Crystal record: LuAu4 (I4/mmm)

LuAu4 was derived from LaAu4 (I4/m) by replacing La by Lu.

Method
Our DFT code relaxed the cell in PBEsol, with our DFT code's soft PAW datasets, plane waves to 420 eV, Gaussian smearing of 0.1 eV. A copy was also relaxed with the hybrid HSE06 (our DFT code), the machine-learned potential PET-OMAD-S and mBEEF (VASP).

Computing times, on virtual CPUs of a shared AMD EPYC server
Method | k-points | One run
PBEsol (our DFT code) | 10×10×10 | 37 s on 1 CPU
mBEEF (VASP) | 10×10×10 | not given
r2SCAN (our DFT code) | 10×10×10 | 29 s on 1 CPU
HSE06 (our DFT code) | 8×8×8 | 38 s on 8 CPUs
PET-OMAD-S | n/a | under 1 s on 1 CPU
One run is the wall time to compute the 5-atom cell from scratch, at fixed geometry with those k-points, plus any analysis of its bands, orbitals and charges, which differs between methods.

A machine-learned potential finds that this structure, once disturbed, distorts and gains at least 107 meV per atom. HSE06 tends to make a metal's bands too wide and its moments too large, so a GGA is often nearer to measurement. mBEEF is a meta-GGA that was fitted to molecules, solids and adsorption together. The density of states is a broadened average over interpolated bands, and can be 20% or more from the value at the Fermi level itself.

Properties
Property | PBEsol | HSE06 | PET-OMAD-S | mBEEF
Formation energy (eV/atom) | −0.470 | −0.483 | −0.401 | −0.577
Volume per atom (Å³) | 19.29 | 20.00 | 19.39 | 19.19
Bulk modulus (GPa) | 135 | n/a | 125 | n/a
Density of states at E_F (states/eV per atom) | 0.41 | 0.36 | n/a | 0.40
Shear modulus (GPa) | 32 | n/a | 27 | n/a
Debye temperature from elasticity (K) | 174 | n/a | 161 | n/a
Highest phonon at Γ (cm⁻¹) | 182 | 174 | 180 | n/a

It has no band gap in PBEsol. It has none in HSE06 either.

Stability
At 0 K, PBEsol finds it unstable, with imaginary vibration at the zone centre (down to 40i cm⁻¹).

Structure
The crystal is tetragonal (I4/mmm). Its primitive cell in extended XYZ format, in Å:
5
Lattice="-3.2914 3.2914 2.2255 3.2914 -3.2914 2.2255 3.2914 3.2914 -2.2255" pbc="T T T"
Lu 0 0 0
Au 3.291 1.349 0
Au 0 1.942 2.226
Au 1.349 3.291 0
Au 1.942 0 2.226